Nb3WS4Te4 (R3m)

Nb3WS4Te4 was built from WSTe (R3m; itself made from WS2 by substitution) by replacing 75% of the W by Nb in an ordered pattern.

Method
Structure relaxed by PBE+D3(BJ) in a DFT program. Also run on that structure: r2SCAN+D3(BJ)-ATM.

Computing times, on virtual CPUs of a shared Intel Xeon (Granite Rapids) server
Method | k-points | One run
PBE+D3(BJ) | 7×7×7 | 3.8 min on 1 CPU
r2SCAN+D3(BJ)-ATM | 7×7×7 | 5.3 min on 1 CPU
One run is the wall time to compute the 12-atom cell from scratch, at fixed geometry with those k-points, plus any analysis of its bands, orbitals and charges, which differs between methods.

The density of states is a broadened average over interpolated bands, and can be 20% or more from the value at the Fermi level itself. The orbitals' densities at the program's own Fermi level add up to more than the PBE+D3(BJ) density of states. Two such values in three are over 10% too low, and some by half. The formation energy's elemental references include the S8 molecule.

Structure
The crystal is trigonal, R3m (No. 160, hexagonal axes), with a = 6.871 Å, c = 19.053 Å. Its sites are S 9b (0.3351, 0.1676, 0.2502), 3a (0, 0, 0.5760); Te 9b (0.1647, 0.3294, 0.0909), 3a (0, 0, 0.7645); Nb 9b (0.1743, 0.3486, 0.3238); W 3a (0, 0, 0.9900).

Properties
Property | PBE+D3(BJ) | r2SCAN+D3(BJ)-ATM
Formation energy (eV/atom) | −0.710 | n/a
Volume per atom (Å³) | 21.64 | n/a
Density of states within 0.4 eV of E_F (states/eV per atom) | 0.59 | 0.51

It has no band gap in PBE+D3(BJ).

Stability
At 0 K, PBE+D3(BJ) finds no imaginary vibration at the zone centre.